Relaxed structures: In2Ga3As3Sb2

The amount of S in In2Ga3As3Sb2 was varied, by putting it in place of one As atom (site 1 of 3) in cells of 30 and 20 atoms. In each cell the atoms and the lattice relaxed.

S substituting for As (site 1 of 3) in In2Ga3As3Sb2 (R3m), 11.1% S, relaxed in LDA (VASP):
30
Lattice="-6.3701 -3.6778 0.0073 6.3501 -3.6431 -0.0036 2.1086 1.2174 17.2343" pbc="T T T"
In -2.13 -3.666 0.079
In 2.082 -3.651 0.074
In -0.011 -0.026 0.074
Sb -0.017 -4.896 1.235
Sb 4.211 -4.864 1.231
Sb 2.123 -1.211 1.241
Ga -0.026 -4.89 3.866
Ga 4.212 -4.875 3.862
Ga 2.106 -1.22 3.876
As -0.019 -2.447 4.543
As 4.232 -2.436 4.547
As 2.096 -6.093 4.551
Ga 2.098 -6.088 6.994
Ga -0.022 -2.449 6.987
Ga 4.237 -2.437 6.99
As -2.148 -3.677 7.687
As 2.108 -3.633 7.682
As 0.018 -0.013 7.682
Ga -2.128 -3.665 10.123
Ga 2.097 -3.682 10.116
Ga 6.32 -3.641 10.112
As -0.017 -4.885 10.82
As 4.221 -4.87 10.816
S 2.115 -1.215 10.8
In -0.018 -4.884 13.402
In 4.221 -4.871 13.399
In 2.109 -1.219 13.359
Sb -4.243 -2.457 14.548
Sb 0.001 -2.436 14.545
Sb 4.231 -2.422 14.541

S substituting for As (site 1 of 3) in In2Ga3As3Sb2 (R3m), 16.7% S, relaxed in LDA (VASP):
20
Lattice="4.238 0 0 -2.119 -3.6702 0 0 -2.4468 -34.242" pbc="T T T"
Sb 2.119 -3.67 -33.104
Ga 2.119 -3.67 -30.461
As 0 -4.894 -29.798
Ga 0 -4.894 -27.339
As 0 -2.447 -26.663
Ga 0 -2.447 -24.215
As 2.119 -3.67 -23.531
In 2.119 -3.67 -20.934
Sb 0 -4.894 -19.755
In 2.119 -1.223 -16.997
Sb 0 -2.447 -15.829
Ga 0 -2.447 -13.197
As 2.119 -3.67 -12.521
Ga 2.119 -3.67 -10.078
As 2.119 -1.223 -9.396
Ga 2.119 -1.223 -6.952
S 0 -2.447 -6.395
In 0 -2.447 -3.903
Sb 2.119 -3.67 -2.783
In -2.119 -3.67 -0.007
